Relaxed structures: Cd3HgSe4

Films of Cd3HgSe4 were cut with (010) or (110) faces. Each has the bulk's composition, and bare surfaces. Indices refer to the conventional cell of the ordered crystal (Pmn21). On the hexagonal axes of the simpler crystal in which Cd and Hg aren't told apart, (010) is of the type {10-10} and (110) is of the type {21-30}. The in-plane lattice was held at the bulk's, and all atoms relaxed.

Cd3HgSe4 (Pmn21), relaxed in HSE06 (our DFT code):
{"group": "Pmn2_1", "cell": {"a": 8.706, "b": 7.537, "c": 7.104}, "sites": [["Cd", "2a", 0, 0.8337, 0.5007], ["Cd", "4b", 0.2499, 0.6668, 0.0006], ["Hg", "2a", 0, 0.1666, 0.0002], ["Se", "2a", 0, 0.1668, 0.6231], ["Se", "2a", 0, 0.832, 0.1255], ["Se", "4b", 0.249, 0.6661, 0.6254]]}

Cd3HgSe4 (Pmn21), relaxed in LDA (CP2K):
{"group": "Pmn2_1", "cell": {"a": 8.551, "b": 7.399, "c": 7.004}, "sites": [["Cd", "2a", 0, 0.8332, 0.5001], ["Cd", "4b", 0.25, 0.6665, 0.0002], ["Hg", "2a", 0, 0.1663, 0.9994], ["Se", "2a", 0, 0.1666, 0.6232], ["Se", "2a", 0, 0.8314, 0.1261], ["Se", "4b", 0.249, 0.6662, 0.6262]]}

The (010) surface of Cd3HgSe4 (Pmn21), 14.9 Å film, relaxed in HSE06 (our DFT code):
32
Lattice="7.1042 0 0 0 8.7065 0 0 0 25.4428" pbc="T T F"
Se 4.326 0 6.219
Se 4.366 4.353 6.231
Hg 6.701 0 7.06
Cd 6.759 4.353 7.064
Cd 3.669 2.187 7.553
Cd 3.669 6.519 7.553
Se 0.942 2.171 7.747
Se 0.942 6.536 7.747
Se 4.508 2.162 10.128
Se 4.508 6.545 10.128
Cd 0.074 2.172 10.291
Cd 0.074 6.534 10.291
Cd 3.638 0 11.411
Hg 3.65 4.353 11.376
Se 0.968 0 11.518
Se 0.959 4.353 11.512
Se 4.511 0 13.931
Se 4.52 4.353 13.925
Cd 0.085 4.353 14.032
Hg 0.098 0 14.066
Cd 3.626 2.181 15.152
Cd 3.626 6.525 15.152
Se 0.956 2.191 15.314
Se 0.956 6.515 15.314
Se 4.494 2.182 17.696
Se 4.494 6.524 17.696
Cd 0.117 2.166 17.889
Cd 0.117 6.541 17.889
Cd 3.207 0 18.378
Hg 3.148 4.353 18.382
Se 0.814 0 19.212
Se 0.774 4.353 19.224

The (010) surface of Cd3HgSe4 (Pmn21), 14.9 Å film, relaxed in PBEsol (our DFT code):
32
Lattice="7.0391 0 0 0 8.6265 0 0 0 25.4428" pbc="T T F"
Se 4.271 0 6.266
Se 4.318 4.313 6.279
Hg 6.624 0 7.152
Cd 6.677 4.313 7.172
Cd 3.653 2.166 7.612
Cd 3.653 6.46 7.612
Se 0.952 2.153 7.8
Se 0.952 6.473 7.8
Se 4.471 2.137 10.152
Se 4.471 6.489 10.152
Cd 0.077 2.151 10.31
Cd 0.077 6.476 10.31
Cd 3.598 0 11.419
Hg 3.606 4.313 11.384
Se 0.958 0 11.532
Se 0.941 4.313 11.529
Se 4.46 0 13.914
Se 4.477 4.313 13.911
Cd 0.078 4.313 14.024
Hg 0.086 0 14.059
Cd 3.596 2.163 15.133
Cd 3.596 6.464 15.133
Se 0.951 2.176 15.291
Se 0.951 6.451 15.291
Se 4.471 2.16 17.643
Se 4.471 6.467 17.643
Cd 0.134 2.147 17.831
Cd 0.134 6.48 17.831
Cd 3.157 0 18.271
Hg 3.105 4.313 18.291
Se 0.799 0 19.163
Se 0.751 4.313 19.177

The (010) surface of Cd3HgSe4 (Pmn21), 14.9 Å film, relaxed in r2SCAN (our DFT code):
32
Lattice="7.0985 0 0 0 8.6964 0 0 0 25.4428" pbc="T T F"
Se 4.305 0 6.213
Se 4.361 4.348 6.233
Hg 6.669 0 7.095
Cd 6.739 4.348 7.112
Cd 3.671 2.185 7.56
Cd 3.671 6.511 7.56
Se 0.951 2.169 7.758
Se 0.951 6.527 7.758
Se 4.513 2.151 10.124
Se 4.513 6.545 10.124
Cd 0.082 2.166 10.295
Cd 0.082 6.53 10.295
Cd 3.634 0 11.409
Hg 3.645 4.348 11.362
Se 0.972 0 11.525
Se 0.953 4.348 11.518
Se 4.502 0 13.925
Se 4.521 4.348 13.918
Cd 0.085 4.348 14.034
Hg 0.095 0 14.08
Cd 3.631 2.182 15.148
Cd 3.631 6.515 15.148
Se 0.964 2.197 15.319
Se 0.964 6.5 15.319
Se 4.5 2.179 17.685
Se 4.5 6.517 17.685
Cd 0.122 2.163 17.883
Cd 0.122 6.533 17.883
Cd 3.19 0 18.331
Hg 3.12 4.348 18.348
Se 0.812 0 19.21
Se 0.756 4.348 19.23

The (010) surface of Cd3HgSe4 (Pmn21), 14.9 Å film, relaxed in LDA (CP2K):
32
Lattice="7.0016 0 0 0 8.5535 0 0 0 25.4428" pbc="T T F"
Se 4.244 0 6.312
Se 4.285 4.277 6.321
Hg 6.591 0 7.199
Cd 6.639 4.277 7.204
Cd 3.636 2.147 7.664
Cd 3.636 6.407 7.664
Se 0.953 2.135 7.832
Se 0.953 6.418 7.832
Se 4.449 2.123 10.181
Se 4.449 6.431 10.181
Cd 0.075 2.132 10.323
Cd 0.075 6.421 10.323
Cd 3.576 0 11.432
Hg 3.578 4.277 11.403
Se 0.955 0 11.539
Se 0.939 4.277 11.536
Se 4.44 0 13.906
Se 4.456 4.277 13.904
Hg 0.077 0 14.04
Cd 0.075 4.277 14.011
Cd 3.576 2.144 15.12
Cd 3.576 6.409 15.12
Se 0.949 2.154 15.262
Se 0.949 6.399 15.262
Se 4.454 2.141 17.611
Se 4.454 6.412 17.611
Cd 0.135 2.13 17.779
Cd 0.135 6.423 17.779
Cd 3.138 0 18.239
Hg 3.09 4.277 18.244
Se 0.784 0 19.122
Se 0.743 4.277 19.131

The (110) surface of Cd3HgSe4 (Pmn21), 11.3 Å film, relaxed in HSE06 (our DFT code):
32
Lattice="11.5154 0 0 0 7.1042 0 0 0 23.3421" pbc="T T F"
Se 7.556 0.837 6.298
Se 4.774 4.467 6.849
Hg 6.99 3.211 6.999
Cd 5.49 6.878 7.392
Se 0.101 0.879 7.649
Cd 9.186 0.124 8.278
Cd 11.261 3.28 8.413
Se 8.974 4.514 8.356
Se 4.096 0.955 9.279
Cd 4.102 3.643 9.268
Cd 1.556 0.101 9.671
Se 1.619 4.518 9.76
Se 8.251 0.974 10.67
Cd 8.194 3.663 10.775
Hg 5.757 0.099 11.184
Se 5.713 4.504 11.228
Se 0.868 0.952 12.114
Hg 0.824 3.651 12.159
Cd 9.902 0.111 12.567
Se 9.845 4.526 12.672
Se 4.962 0.966 13.582
Cd 5.024 3.653 13.671
Cd 2.479 0.091 14.074
Se 2.485 4.507 14.063
Cd 6.835 6.832 14.929
Se 9.122 0.962 14.986
Cd 8.91 3.676 15.064
Se 6.48 4.431 15.694
Cd 1.09 3.326 15.95
Hg 11.107 6.763 16.344
Se 1.807 0.915 16.493
Se 10.54 4.389 17.044

The (110) surface of Cd3HgSe4 (Pmn21), 11.3 Å film, relaxed in PBEsol (our DFT code):
32
Lattice="11.4051 0 0 0 7.0391 0 0 0 23.3421" pbc="T T F"
Se 7.5 0.817 6.356
Se 4.704 4.437 6.892
Hg 6.898 3.168 7.075
Cd 5.467 6.807 7.485
Se 0.104 0.863 7.664
Cd 9.104 0.134 8.34
Se 8.882 4.486 8.378
Cd 11.133 3.228 8.483
Se 4.035 0.953 9.309
Cd 4.064 3.611 9.294
Cd 1.523 0.099 9.691
Se 1.604 4.48 9.774
Se 8.179 0.975 10.692
Cd 8.115 3.637 10.766
Hg 5.702 0.101 11.185
Se 5.657 4.462 11.232
Se 0.861 0.942 12.11
Hg 0.815 3.62 12.157
Cd 9.808 0.117 12.576
Se 9.744 4.494 12.651
Se 4.914 0.961 13.568
Cd 4.995 3.619 13.651
Cd 2.453 0.091 14.048
Se 2.482 4.472 14.034
Cd 6.789 6.748 14.859
Se 9.04 0.967 14.965
Cd 8.819 3.654 15.002
Se 6.413 4.383 15.678
Cd 1.051 3.287 15.857
Hg 11.025 6.688 16.267
Se 1.814 0.917 16.45
Se 10.423 4.336 16.986

The (110) surface of Cd3HgSe4 (Pmn21), 11.3 Å film, relaxed in r2SCAN (our DFT code):
32
Lattice="11.5014 0 0 0 7.0985 0 0 0 23.3421" pbc="T T F"
Se 7.579 0.818 6.312
Se 4.736 4.481 6.863
Hg 6.91 3.164 7
Cd 5.528 6.861 7.438
Se 0.116 0.883 7.642
Cd 9.203 0.116 8.309
Se 8.944 4.514 8.339
Cd 11.22 3.268 8.441
Se 4.087 0.963 9.277
Cd 4.088 3.645 9.286
Cd 1.552 0.107 9.674
Se 1.608 4.523 9.755
Se 8.257 0.986 10.676
Cd 8.184 3.673 10.755
Hg 5.756 0.11 11.183
Se 5.704 4.503 11.23
Se 0.869 0.953 12.112
Hg 0.816 3.66 12.159
Cd 9.89 0.124 12.587
Se 9.817 4.535 12.666
Se 4.965 0.973 13.587
Cd 5.021 3.656 13.668
Cd 2.484 0.096 14.056
Se 2.486 4.512 14.065
Cd 6.854 6.818 14.901
Se 9.13 0.964 15.003
Cd 8.871 3.665 15.033
Se 6.456 4.432 15.7
Cd 1.045 3.312 15.904
Hg 11.164 6.713 16.342
Se 1.837 0.931 16.48
Se 10.495 4.367 17.03

The (110) surface of Cd3HgSe4 (Pmn21), 11.3 Å film, relaxed in LDA (CP2K):
32
Lattice="11.3097 0 0 0 7.0016 0 0 0 23.3421" pbc="T T F"
Se 7.423 0.822 6.393
Se 4.672 4.402 6.917
Hg 6.889 3.18 7.148
Cd 5.4 6.771 7.514
Se 0.109 0.847 7.672
Cd 9.021 0.146 8.357
Se 8.841 4.475 8.413
Cd 11.076 3.203 8.502
Se 3.984 0.948 9.332
Cd 4.05 3.583 9.307
Cd 1.496 0.087 9.707
Se 1.61 4.455 9.802
Se 8.101 0.971 10.695
Cd 8.059 3.612 10.779
Hg 5.649 0.09 11.179
Se 5.62 4.439 11.237
Se 0.843 0.939 12.106
Hg 0.814 3.591 12.163
Cd 9.714 0.111 12.564
Se 9.672 4.472 12.647
Se 4.853 0.954 13.54
Cd 4.967 3.588 13.635
Cd 2.413 0.082 14.035
Se 2.479 4.449 14.01
Cd 6.697 6.704 14.841
Se 8.931 0.975 14.929
Cd 8.752 3.647 14.985
Se 6.354 4.347 15.67
Cd 1.063 3.27 15.828
Hg 10.884 6.681 16.194
Se 1.791 0.901 16.425
Se 10.349 4.323 16.949
